Relaxed structures: SnI2

In a sheet of SnI2, every Sn atom was replaced by Ge or Cd. Each began in the structure of SnI2, and the atoms and the in-plane lattice relaxed within its symmetry.

A sheet of GeI2, held on the lattice of SnI2, relaxed in PBE (GPAW):
3
Lattice="4.5736 0 0 -2.2868 3.9609 0 0 0 16.7557" pbc="T T F"
I 2.287 1.32 6.758
Ge 0 0 8.378
I 0 2.641 9.998
